Relaxed structures: CuAgHgSnS4

In CuAgHgSnS4, every Hg atom was replaced by Zn or Cd. Each began in the structure of CuAgHgSnS4, and the atoms and the lattice relaxed within its symmetry.

CuAgHgSnS4 (I-4), relaxed in PBEsol+D3(BJ)+U (VASP):
{"group": "I-4", "cell": {"a": 5.616, "c": 10.947}, "sites": [["Ag", "2d", 0, 0.5, 0.75], ["Cu", "2c", 0, 0.5, 0.25], ["Hg", "2a", 0, 0, 0], ["S", "8g", 0.224, 0.7428, 0.3655], ["Sn", "2b", 0, 0, 0.5]]}

CuAgHgSnS4 (I-4), relaxed in GAM (VASP):
{"group": "I-4", "cell": {"a": 5.871, "c": 11.506}, "sites": [["Ag", "2d", 0, 0.5, 0.75], ["Cu", "2c", 0, 0.5, 0.25], ["Hg", "2a", 0, 0, 0], ["S", "8g", 0.2143, 0.7474, 0.372], ["Sn", "2b", 0, 0, 0.5]]}

CuAgZnSnS4 (I-4), relaxed in PBEsol+D3(BJ)+U (VASP):
{"group": "I-4", "cell": {"a": 5.382, "c": 11.032}, "sites": [["Ag", "2d", 0, 0.5, 0.75], ["Cu", "2c", 0, 0.5, 0.25], ["S", "8g", 0.2236, 0.257, 0.1254], ["Sn", "2b", 0, 0, 0.5], ["Zn", "2a", 0, 0, 0]]}

CuAgZnSnS4 (I-4), relaxed in LDA (CP2K):
{"group": "I-4", "cell": {"a": 5.42, "c": 11.014}, "sites": [["Ag", "2d", 0, 0.5, 0.75], ["Cu", "2c", 0, 0.5, 0.25], ["S", "8g", 0.2249, 0.2593, 0.1265], ["Sn", "2b", 0, 0, 0.5], ["Zn", "2a", 0, 0, 0]]}

CuAgCdSnS4 (I-4), relaxed in PBEsol+D3(BJ)+U (VASP):
{"group": "I-4", "cell": {"a": 5.604, "c": 10.934}, "sites": [["Ag", "2d", 0, 0.5, 0.75], ["Cd", "2a", 0, 0, 0], ["Cu", "2c", 0, 0.5, 0.25], ["S", "8g", 0.2253, 0.7414, 0.3668], ["Sn", "2b", 0, 0, 0.5]]}

CuAgCdSnS4 (I-4), relaxed in GAM (VASP):
{"group": "I-4", "cell": {"a": 5.835, "c": 11.523}, "sites": [["Ag", "2d", 0, 0.5, 0.75], ["Cd", "2a", 0, 0, 0], ["Cu", "2c", 0, 0.5, 0.25], ["S", "8g", 0.2173, 0.7452, 0.3737], ["Sn", "2b", 0, 0, 0.5]]}

CuAgCdSnS4 (I-4), relaxed in HSE06 (our DFT code):
{"group": "I-4", "cell": {"a": 5.723, "c": 11.267}, "sites": [["Ag", "2d", 0, 0.5, 0.75], ["Cd", "2a", 0, 0, 0], ["Cu", "2c", 0, 0.5, 0.25], ["S", "8g", 0.2223, 0.7442, 0.3717], ["Sn", "2b", 0, 0, 0.5]]}

CuAgCdSnS4 (I-4), relaxed in LDA (CP2K):
{"group": "I-4", "cell": {"a": 5.618, "c": 10.965}, "sites": [["Ag", "2d", 0, 0.5, 0.75], ["Cd", "2a", 0, 0, 0], ["Cu", "2c", 0, 0.5, 0.25], ["S", "8g", 0.2238, 0.7415, 0.3662], ["Sn", "2b", 0, 0, 0.5]]}
